Relaxed structures: BAs

Hydrostatic pressure was applied to BAs. The atoms and the lattice relaxed at each pressure.

BAs (F-43m), relaxed in r2SCAN+D4 (our DFT code):
{"group": "F-43m", "cell": {"a": 4.767}, "sites": [["As", "4c", 0.25, 0.25, 0.25], ["B", "4a", 0, 0, 0]]}

BAs (F-43m), at 3 GPa, relaxed in r2SCAN (our DFT code):
{"group": "F-43m", "cell": {"a": 4.751}, "sites": [["As", "4c", 0.25, 0.25, 0.25], ["B", "4a", 0, 0, 0]]}

BAs (F-43m), at 3 GPa, relaxed in PBEsol (our DFT code):
{"group": "F-43m", "cell": {"a": 4.736}, "sites": [["As", "4d", 0.25, 0.25, 0.75], ["B", "4a", 0, 0, 0]]}

BAs (F-43m), at 3 GPa, relaxed in AM05 (VASP):
{"group": "F-43m", "cell": {"a": 4.743}, "sites": [["As", "4d", 0.25, 0.25, 0.75], ["B", "4a", 0, 0, 0]]}

BAs (F-43m), at 3 GPa, relaxed in r2SCAN+D4 (our DFT code):
{"group": "F-43m", "cell": {"a": 4.735}, "sites": [["As", "4d", 0.25, 0.25, 0.75], ["B", "4a", 0, 0, 0]]}

BAs (F-43m), at 6 GPa, relaxed in r2SCAN (our DFT code):
{"group": "F-43m", "cell": {"a": 4.722}, "sites": [["As", "4c", 0.25, 0.25, 0.25], ["B", "4a", 0, 0, 0]]}

BAs (F-43m), at 6 GPa, relaxed in PBEsol (our DFT code):
{"group": "F-43m", "cell": {"a": 4.706}, "sites": [["As", "4c", 0.25, 0.25, 0.25], ["B", "4a", 0, 0, 0]]}

BAs (F-43m), at 6 GPa, relaxed in AM05 (VASP):
{"group": "F-43m", "cell": {"a": 4.713}, "sites": [["As", "4d", 0.25, 0.25, 0.75], ["B", "4a", 0, 0, 0]]}

BAs (F-43m), at 6 GPa, relaxed in r2SCAN+D4 (our DFT code):
{"group": "F-43m", "cell": {"a": 4.706}, "sites": [["As", "4d", 0.25, 0.25, 0.75], ["B", "4a", 0, 0, 0]]}

BAs (F-43m), at 12 GPa, relaxed in r2SCAN (our DFT code):
{"group": "F-43m", "cell": {"a": 4.668}, "sites": [["As", "4c", 0.25, 0.25, 0.25], ["B", "4a", 0, 0, 0]]}

BAs (F-43m), at 12 GPa, relaxed in AM05 (VASP):
{"group": "F-43m", "cell": {"a": 4.659}, "sites": [["As", "4d", 0.25, 0.25, 0.75], ["B", "4a", 0, 0, 0]]}

BAs (F-43m), at 12 GPa, relaxed in r2SCAN+D4 (our DFT code):
{"group": "F-43m", "cell": {"a": 4.654}, "sites": [["As", "4d", 0.25, 0.25, 0.75], ["B", "4a", 0, 0, 0]]}
